Relaxed structures: MoGeSi

In MoGeSi, every Mo atom was replaced by Ti, Ta or W. Each began in the structure of MoGeSi, and the atoms and the lattice relaxed within its symmetry.

TiGeSi (Pmc21), relaxed in PBEsol (VASP):
{"group": "Pmc2_1", "cell": {"a": 3.571, "b": 8.636, "c": 5.863}, "sites": [["Ge", "2a", 0, 0.1936, 0.3737], ["Ge", "2b", 0.5, 0.0568, 0.1344], ["Si", "2a", 0, 0.4398, 0.8558], ["Si", "2b", 0.5, 0.3191, 0.6411], ["Ti", "2a", 0, 0.129, 0.8258], ["Ti", "2b", 0.5, 0.3797, 0.1691]]}

TaGeSi (Pmc21), relaxed in PBEsol (VASP):
{"group": "Pmc2_1", "cell": {"a": 3.384, "b": 8.859, "c": 6.338}, "sites": [["Ge", "2a", 0, 0.2107, 0.3751], ["Ge", "2b", 0.5, 0.1286, 0.0755], ["Si", "2a", 0, 0.3709, 0.9151], ["Si", "2b", 0.5, 0.2939, 0.6368], ["Ta", "2a", 0, 0.0774, 0.7502], ["Ta", "2b", 0.5, 0.4276, 0.2472]]}

TaGeSi (Pmc21), held on the lattice of MoGeSi, relaxed in PBEsol (VASP):
{"group": "Pmc2_1", "cell": {"a": 3.377, "b": 8.453, "c": 6.187}, "sites": [["Ge", "2a", 0, 0.2134, 0.3761], ["Ge", "2b", 0.5, 0.1286, 0.0739], ["Si", "2a", 0, 0.3709, 0.9162], ["Si", "2b", 0.5, 0.2909, 0.6365], ["Ta", "2a", 0, 0.0754, 0.7514], ["Ta", "2b", 0.5, 0.4277, 0.2458]]}
